Relaxed structures: Sc4PSe2S

In Sc4PSe2S, one S atom in 4 was replaced by Cl, Te or I. All runs used one cell of 32 atoms, in which the atoms and the lattice relaxed.

Sc4PSe2S (P2/m), relaxed in HSE06:
{"group": "P2/m", "cell": {"a": 6.502, "b": 3.755, "c": 6.633, "beta": 109.08}, "sites": [["P", "1a", 0, 0, 0], ["S", "1e", 0.5, 0.5, 0], ["Sc", "2m", 0.2544, 0, 0.7782], ["Sc", "2n", 0.2361, 0.5, 0.222], ["Se", "1f", 0, 0.5, 0.5], ["Se", "1g", 0.5, 0, 0.5]]}

Cl substituting for S in Sc4PSe2S (P2/m), 1 in 4, relaxed in r2SCAN:
{"group": "C2/m", "cell": {"a": 13.137, "b": 15.125, "c": 7.653, "beta": 125.05}, "sites": [["Cl", "2a", 0, 0, 0], ["P", "8j", 0.2499, 0.1249, 0.9994], ["S", "2b", 0, 0.5, 0], ["S", "4g", 0, 0.2487, 0], ["Sc", "4i", 0.2434, 0.5, 0.7679], ["Sc", "4i", 0.2451, 0.5, 0.2248], ["Sc", "8j", 0.0115, 0.3742, 0.78], ["Sc", "8j", 0.0134, 0.1334, 0.7628], ["Sc", "8j", 0.2415, 0.2505, 0.2209], ["Se", "2c", 0, 0, 0.5], ["Se", "2d", 0, 0.5, 0.5], ["Se", "4h", 0, 0.2554, 0.5], ["Se", "8j", 0.2475, 0.1241, 0.4955]]}

Cl substituting for S in Sc4PSe2S (P2/m), 1 in 4, relaxed in PBEsol:
{"group": "C2/m", "cell": {"a": 12.953, "b": 14.937, "c": 7.556, "beta": 124.92}, "sites": [["Cl", "2a", 0, 0, 0], ["P", "8j", 0.25, 0.1251, 0.9998], ["S", "2b", 0, 0.5, 0], ["S", "4g", 0, 0.249, 0], ["Sc", "4i", 0.2444, 0.5, 0.2252], ["Sc", "4i", 0.2448, 0.5, 0.7675], ["Sc", "8j", 0.0101, 0.3743, 0.7791], ["Sc", "8j", 0.0121, 0.1328, 0.7641], ["Sc", "8j", 0.241, 0.2505, 0.2228], ["Se", "2c", 0, 0, 0.5], ["Se", "2d", 0, 0.5, 0.5], ["Se", "4h", 0, 0.2552, 0.5], ["Se", "8j", 0.2478, 0.1241, 0.4961]]}

Cl substituting for S in Sc4PSe2S (P2/m), 1 in 4, relaxed in HSE06:
{"group": "C2/m", "cell": {"a": 13.081, "b": 15.064, "c": 7.635, "beta": 125.0}, "sites": [["Cl", "2a", 0, 0, 0], ["P", "8j", 0.25, 0.1249, 0.9995], ["S", "2b", 0, 0.5, 0], ["S", "4g", 0, 0.248, 0], ["Sc", "4i", 0.2431, 0.5, 0.7693], ["Sc", "4i", 0.2445, 0.5, 0.2233], ["Sc", "8j", 0.0119, 0.3741, 0.7826], ["Sc", "8j", 0.0143, 0.1337, 0.7633], ["Sc", "8j", 0.2408, 0.2508, 0.219], ["Se", "2c", 0, 0, 0.5], ["Se", "2d", 0, 0.5, 0.5], ["Se", "4h", 0, 0.2562, 0.5], ["Se", "8j", 0.2472, 0.124, 0.4948]]}

Te substituting for S in Sc4PSe2S (P2/m), 1 in 4, relaxed in r2SCAN:
{"group": "C2/m", "cell": {"a": 13.232, "b": 15.221, "c": 7.699, "beta": 125.06}, "sites": [["P", "8j", 0.2491, 0.3748, 0.0016], ["S", "2b", 0, 0.5, 0], ["S", "4g", 0, 0.25, 0], ["Sc", "4i", 0.24, 0.5, 0.7654], ["Sc", "4i", 0.2442, 0.5, 0.2266], ["Sc", "8j", 0.0108, 0.3749, 0.7808], ["Sc", "8j", 0.0139, 0.1356, 0.7597], ["Sc", "8j", 0.2419, 0.2502, 0.2218], ["Se", "2c", 0, 0, 0.5], ["Se", "2d", 0, 0.5, 0.5], ["Se", "4h", 0, 0.2583, 0.5], ["Se", "8j", 0.2495, 0.1253, 0.4993], ["Te", "2a", 0, 0, 0]]}

Te substituting for S in Sc4PSe2S (P2/m), 1 in 4, relaxed in PBEsol:
{"group": "C2/m", "cell": {"a": 13.056, "b": 15.037, "c": 7.602, "beta": 124.99}, "sites": [["P", "8j", 0.2492, 0.3747, 0.0013], ["S", "2b", 0, 0.5, 0], ["S", "4g", 0, 0.2499, 0], ["Sc", "4i", 0.2398, 0.5, 0.7639], ["Sc", "4i", 0.2435, 0.5, 0.2271], ["Sc", "8j", 0.0095, 0.3751, 0.7806], ["Sc", "8j", 0.0126, 0.1362, 0.7581], ["Sc", "8j", 0.2414, 0.2504, 0.2235], ["Se", "2c", 0, 0, 0.5], ["Se", "2d", 0, 0.5, 0.5], ["Se", "4h", 0, 0.2596, 0.5], ["Se", "8j", 0.249, 0.125, 0.4983], ["Te", "2a", 0, 0, 0]]}

Te substituting for S in Sc4PSe2S (P2/m), 1 in 4, relaxed in HSE06:
{"group": "C2/m", "cell": {"a": 13.175, "b": 15.153, "c": 7.68, "beta": 125.02}, "sites": [["P", "8j", 0.249, 0.3749, 0.0014], ["S", "2b", 0, 0.5, 0], ["S", "4g", 0, 0.2492, 0], ["Sc", "4i", 0.2398, 0.5, 0.7667], ["Sc", "4i", 0.2433, 0.5, 0.2252], ["Sc", "8j", 0.0112, 0.3746, 0.7834], ["Sc", "8j", 0.0145, 0.136, 0.7602], ["Sc", "8j", 0.2413, 0.2506, 0.2201], ["Se", "2c", 0, 0, 0.5], ["Se", "2d", 0, 0.5, 0.5], ["Se", "4h", 0, 0.2591, 0.5], ["Se", "8j", 0.2492, 0.1252, 0.4985], ["Te", "2a", 0, 0, 0]]}

I substituting for S in Sc4PSe2S (P2/m), 1 in 4, relaxed in r2SCAN:
{"group": "C2/m", "cell": {"a": 13.262, "b": 15.24, "c": 7.701, "beta": 125.18}, "sites": [["I", "2a", 0, 0, 0], ["P", "8j", 0.2496, 0.3749, 0.0025], ["S", "2b", 0, 0.5, 0], ["S", "4g", 0, 0.2489, 0], ["Sc", "4i", 0.2348, 0.5, 0.7633], ["Sc", "4i", 0.245, 0.5, 0.227], ["Sc", "8j", 0.0114, 0.3746, 0.7828], ["Sc", "8j", 0.0147, 0.1393, 0.7523], ["Sc", "8j", 0.2415, 0.2503, 0.2207], ["Se", "2c", 0, 0, 0.5], ["Se", "2d", 0, 0.5, 0.5], ["Se", "4h", 0, 0.2618, 0.5], ["Se", "8j", 0.2477, 0.1246, 0.496]]}

I substituting for S in Sc4PSe2S (P2/m), 1 in 4, relaxed in PBEsol:
{"group": "C2/m", "cell": {"a": 13.081, "b": 15.054, "c": 7.603, "beta": 125.11}, "sites": [["I", "2a", 0, 0, 0], ["P", "8j", 0.2496, 0.3747, 0.0021], ["S", "2b", 0, 0.5, 0], ["S", "4g", 0, 0.2489, 0], ["Sc", "4i", 0.2352, 0.5, 0.7621], ["Sc", "4i", 0.2443, 0.5, 0.2273], ["Sc", "8j", 0.0099, 0.375, 0.7826], ["Sc", "8j", 0.0133, 0.1396, 0.7511], ["Sc", "8j", 0.2411, 0.2504, 0.2228], ["Se", "2c", 0, 0, 0.5], ["Se", "2d", 0, 0.5, 0.5], ["Se", "4h", 0, 0.263, 0.5], ["Se", "8j", 0.2474, 0.1243, 0.4953]]}

I substituting for S in Sc4PSe2S (P2/m), 1 in 4, relaxed in HSE06:
{"group": "C2/m", "cell": {"a": 13.209, "b": 15.171, "c": 7.683, "beta": 125.18}, "sites": [["I", "2a", 0, 0, 0], ["P", "8j", 0.2495, 0.3749, 0.0025], ["S", "2b", 0, 0.5, 0], ["S", "4g", 0, 0.2478, 0], ["Sc", "4i", 0.2348, 0.5, 0.7653], ["Sc", "4i", 0.2444, 0.5, 0.2258], ["Sc", "8j", 0.0119, 0.3744, 0.7856], ["Sc", "8j", 0.0155, 0.1393, 0.752], ["Sc", "8j", 0.2411, 0.2507, 0.2191], ["Se", "2c", 0, 0, 0.5], ["Se", "2d", 0, 0.5, 0.5], ["Se", "4h", 0, 0.2629, 0.5], ["Se", "8j", 0.2474, 0.1245, 0.495]]}
